Relaxed structures: PbSnBr4

In a sheet of PbSnBr4, a fraction x of the Br atoms was replaced by I. Every composition used one cell of 12 atoms with 8 of these sites, and the atoms and the in-plane lattice relaxed.

A sheet of PbSnBr4, relaxed in PBEsol (VASP):
12
Lattice="0 -8.6325 0 7.4738 4.3163 0 0 0 16.3765" pbc="T T F"
Br 2.523 -4.316 6.53
Br 6.197 -2.158 6.513
Br 2.523 0 6.53
Br 6.197 2.158 6.513
Pb 0 -4.316 8.188
Sn 3.737 -2.158 8.188
Pb 0 0 8.188
Sn 3.737 2.158 8.188
Br 4.951 -4.316 9.847
Br 4.951 0 9.847
Br 1.277 -6.474 9.863
Br 1.277 -2.158 9.863

A sheet of PbSnBr4, relaxed in rSCAN (VASP):
12
Lattice="0 -8.749 0 7.5742 4.3745 0 0 0 16.3765" pbc="T T F"
Br 2.554 -4.375 6.535
Br 6.283 -2.187 6.52
Br 2.554 0 6.535
Br 6.283 2.187 6.52
Pb 0 -4.374 8.188
Sn 3.787 -2.187 8.188
Pb 0 0 8.188
Sn 3.787 2.187 8.188
Br 5.02 -4.374 9.841
Br 5.02 0 9.841
Br 1.291 -6.562 9.856
Br 1.291 -2.187 9.856

A sheet of Pb2Sn2I3Br5, relaxed in PBE (GPAW) (doubtful: the cells may differ in a second way, such as a distortion that only some of them made, so their differences needn't come from the stated change):
12
Lattice="0 -9.1347 0 7.7777 4.5673 0 0 0 16.533" pbc="T T F"
I 6.504 2.284 6.3
I 6.431 -2.284 6.418
Br 2.639 -4.315 6.697
Br 2.639 -0.252 6.697
Sn 3.804 -2.284 8.34
Pb 7.775 0.042 8.284
Sn 3.938 2.284 8.263
Pb 7.775 4.525 8.284
Br 5.172 -4.834 9.884
Br 5.172 0.266 9.884
Br 1.262 -2.284 9.961
I 1.332 -6.851 10.184

A sheet of Pb2Sn2I3Br5, relaxed in PBEsol (VASP) (doubtful: the cells may differ in a second way, such as a distortion that only some of them made, so their differences needn't come from the stated change):
12
Lattice="0 -8.8665 0 7.5549 4.4333 0 0 0 16.533" pbc="T T F"
I 6.322 2.217 6.299
I 6.234 -2.217 6.423
Br 2.573 -4.202 6.705
Br 2.573 -0.231 6.705
Sn 3.782 2.217 8.204
Pb 0.002 -4.389 8.286
Pb 0.002 -0.044 8.286
Sn 3.747 -2.217 8.394
Br 5.009 -4.675 9.872
Br 5.009 0.242 9.872
Br 1.22 -2.217 9.971
I 1.302 -6.65 10.179

A sheet of PbSnI2Br2, relaxed in PBE (GPAW):
12
Lattice="0 -9.0364 0 7.8169 4.5182 0 0 0 16.5669" pbc="T T F"
I 6.491 -2.259 6.341
I 6.491 2.259 6.341
Br 2.632 -4.518 6.694
Br 2.632 0 6.694
Pb 0 -4.518 8.283
Sn 3.908 -2.259 8.283
Pb 0 0 8.283
Sn 3.908 2.259 8.283
Br 5.185 -4.518 9.873
Br 5.185 0 9.873
I 1.326 -6.777 10.226
I 1.326 -2.259 10.226

A sheet of PbSnI2Br2, relaxed in PBEsol (VASP):
12
Lattice="0 -8.7968 0 7.6027 4.3984 0 0 0 16.5669" pbc="T T F"
I 6.314 -2.199 6.346
I 6.314 2.199 6.346
Br 2.561 -4.398 6.691
Br 2.561 0 6.691
Pb 0 -4.398 8.283
Sn 3.801 -2.199 8.283
Pb 0 0 8.283
Sn 3.801 2.199 8.283
Br 5.041 -4.398 9.876
Br 5.041 0 9.876
I 1.289 -6.598 10.221
I 1.289 -2.199 10.221

A sheet of PbSnI2Br2, relaxed in rSCAN (VASP):
12
Lattice="0 -8.9445 0 7.7207 4.4723 0 0 0 16.5669" pbc="T T F"
I 6.416 -2.236 6.343
I 6.416 2.236 6.343
Br 2.598 -4.472 6.703
Br 2.598 0 6.703
Pb 0 -4.472 8.283
Sn 3.86 -2.236 8.283
Pb 0 0 8.283
Sn 3.86 2.236 8.283
Br 5.123 -4.472 9.863
Br 5.123 0 9.863
I 1.305 -6.708 10.224
I 1.305 -2.236 10.224

A sheet of Pb2Sn2I7Br, relaxed in PBE (GPAW):
12
Lattice="0 -9.1844 0 7.9601 4.5922 0 0 0 16.6687" pbc="T T F"
I 2.681 -4.592 6.532
I 6.598 -2.296 6.47
I 2.687 0 6.484
I 6.598 2.296 6.47
Sn 3.995 -2.272 8.358
Pb 7.944 0 8.369
Sn 3.995 2.272 8.358
Pb 7.959 4.592 8.362
Br 5.264 0 9.92
I 1.358 -6.896 10.238
I 5.284 -4.592 10.214
I 1.358 -2.288 10.238

A sheet of Pb2Sn2I7Br, relaxed in PBEsol (VASP):
12
Lattice="0 -8.9317 0 7.7394 4.4659 0 0 0 16.6687" pbc="T T F"
I 2.605 -4.466 6.536
I 6.417 -2.23 6.472
I 2.613 0 6.486
I 6.417 2.23 6.472
Sn 3.882 -2.211 8.359
Pb 0.001 0 8.353
Pb 7.721 0 8.372
Sn 3.882 2.211 8.359
Br 5.117 0 9.924
I 1.323 -6.708 10.234
I 5.136 -4.466 10.209
I 1.323 -2.224 10.234

A sheet of PbSnI4, relaxed in PBE (GPAW):
12
Lattice="0 -9.2387 0 8.0029 4.6194 0 0 0 16.7026" pbc="T T F"
I 2.702 -4.619 6.507
I 6.634 -2.31 6.487
I 2.702 0 6.507
I 6.634 2.31 6.487
Pb 0 -4.619 8.351
Sn 4.001 -2.31 8.351
Pb 0 0 8.351
Sn 4.001 2.31 8.351
I 1.369 -6.929 10.216
I 5.3 -4.619 10.195
I 1.369 -2.31 10.216
I 5.3 0 10.195

A sheet of PbSnI4, relaxed in PBEsol (VASP):
12
Lattice="0 -8.983 0 7.7811 4.4915 0 0 0 16.7026" pbc="T T F"
I 2.628 -4.491 6.511
I 6.449 -2.246 6.489
I 2.628 0 6.511
I 6.449 2.246 6.489
Pb 0 -4.491 8.351
Sn 3.891 -2.246 8.351
Pb 0 0 8.351
Sn 3.891 2.246 8.351
I 1.332 -6.737 10.213
I 5.153 -4.492 10.192
I 1.332 -2.246 10.213
I 5.153 0 10.192
